Fe3CoB4 (Pmn21)

This crystal was modelled from Fe3NiB4 (Pmn21; itself made from FeB by substitution) by replacing Ni by Co.

The geometry is from PBEsol (VASP, 520 eV cutoff) under symmetry constraints. Values from the machine-learned potential MACE-MPA-0 follow a separate relaxation.

Computing times, on virtual CPUs of a shared server
Method | k-points | One run
PBEsol (VASP) | 11×3×8 | 2 min on 16 CPUs
MACE-MPA-0 | n/a | under 1 s on 1 CPU
One run is the wall time to compute the 16-atom cell from scratch, at fixed geometry with those k-points, plus any analysis of its bands, orbitals and charges, which differs between methods.

The density of states is a broadened average over interpolated bands, and can be 20% or more from the value at the Fermi level itself. Bulk Fe3CoB4 was computed with parallel spins. At its relaxed geometry under PBEsol, the lower of two antiparallel starts ends within 15 meV per magnetic atom, so the true order is left open.

The crystal is orthorhombic (Pmn21). Its primitive cell in extended XYZ format, in Å:
16
Lattice="0 0 2.9627 10.554 0 0 0 3.9331 0" pbc="T T T"
B 9.02 3.438 0
B 4.127 0.503 1.481
B 6.789 1.505 1.481
B 6.427 2.47 0
B 3.765 3.471 0
B 9.392 0.455 1.481
B 1.534 1.471 1.481
B 1.162 2.422 0
Fe 8.304 1.476 0
Fe 4.897 2.468 1.481
Fe 5.657 0.502 0
Fe 10.196 2.431 1.481
Fe 2.25 3.442 1.481
Fe 0.358 0.465 0
Co 7.519 3.456 1.481
Co 3.035 1.49 0

Property | Method and value
Formation energy (eV/atom) | PBEsol gives −0.447, MACE-MPA-0 gives −0.382
Spin moment per atom (μB) | PBEsol gives 0.41
Volume per atom (Å³) | PBEsol gives 7.69, MACE-MPA-0 gives 7.75
Bulk modulus (GPa) | MACE-MPA-0 gives 257
Density of states within 0.4 eV of E_F (states/eV per atom) | PBEsol gives 0.75

It has no band gap in PBEsol, and the states at the Fermi level are mainly Fe d.

At 0 K, MACE-MPA-0 finds no imaginary vibration in a supercell of 64 atoms.